Tetragonal YHfRuAg from first principles

YHfRuAg was derived from YScRuAg (P4mm) by replacing Sc by Hf.

How was it computed?
We optimised the atoms and lattice with plane-wave r2SCAN in our DFT code, keeping the symmetry. For comparison we relaxed it with the hybrid HSE06 (our DFT code).

Computing times, on virtual CPUs of a shared AMD EPYC server
Method | k-points | One run
r2SCAN (our DFT code) | 12×12×5 | 58 s on 1 CPU
r2SCAN+SOC (our DFT code) | 12×12×5 | 96 s on 1 CPU
HSE06 (our DFT code) | 10×10×4 | 67 s on 4 CPUs
PBEsol+DMFT (w2dynamics) | 14×14×6 | not given
One run is the wall time to compute the 4-atom cell from scratch, at fixed geometry with those k-points, plus any analysis of its bands, orbitals and charges, which differs between methods. DMFT's k-points and times are for primitive cells, which can have fewer atoms, and one run covers its bands and all the iterations of its loop.

The plasma energy is the unscreened one, from the bands' slopes on the Fermi surface, which was sampled on a fine grid of its own, and not on the k-mesh. It is not the plasmon's energy, which is shifted by transitions between bands. Among metals that have been measured, Drude fits to optical data mostly come within 10% of such values for simple and noble metals. They are up to about 40% lower for transition metals and their compounds, and lower still for strongly correlated ones. The mean over directions is a root mean square. Spin-orbit coupling can matter with Hf: in tests on metals with 5d elements, it lowered the plasma energy by 5% typically and 17% at most. The resistivity is only the part that phonons cause in a perfect, ordered crystal, by the Boltzmann equation with harmonic phonons and no thermal expansion. In tests, half of 74 compounds measured 1.1 to 2 times r2SCAN's value, or 1.2 to 2.1 times PBEsol's, in part from their defects. A quarter measured more, carbides often several times as much, and a few about a third less than was computed. Spin-orbit coupling is left out, and can matter with Hf: in tests with Ta, W, Re, Ir and Pt, leaving it out put the resistivity 4 to 36% low. The mean over directions is the inverse of the mean conductivity, and is near a polycrystal's value. HSE06 tends to make a metal's bands too wide and its moments too large, so a GGA is often nearer to measurement.

Where are the atoms?
The crystal is tetragonal (P4mm). Its primitive cell in fractional coordinates:
a, b, c = 3.317, 3.317, 7.279 Å; α, β, γ = 90°, 90°, 90°
Hf 0 0 0.4466
Y 0 0 0.9889
Ru 0.5 0.5 0.2526
Ag 0.5 0.5 0.6938

What is known of its stability?
At 0 K, r2SCAN finds no imaginary vibration in a supercell of 128 atoms.

What does the calculation predict?
Formation energy (eV/atom): r2SCAN gives −0.408, HSE06 gives −0.468
Volume per atom (Å³): r2SCAN gives 20.03, HSE06 gives 20.18
Resistivity from phonons at 300 K (mean over directions), in μΩ cm: r2SCAN gives 25.2
Drude plasma energy (mean over directions), in eV: r2SCAN gives 4.45

It has no band gap in r2SCAN. It has none in HSE06 either. VdW-DF2 in the program VASP disagrees on the volume per atom, giving 21.61 Å³. Dynamical mean-field theory (PBEsol+DMFT in w2dynamics; U = 4.7 eV and J = 0.62 eV on Ru d) describes the paramagnet at 600 K. Such results depend on U and J. The paramagnet is a Fermi liquid. It has a mass enhancement of 1.0 and no large unscreened d moment.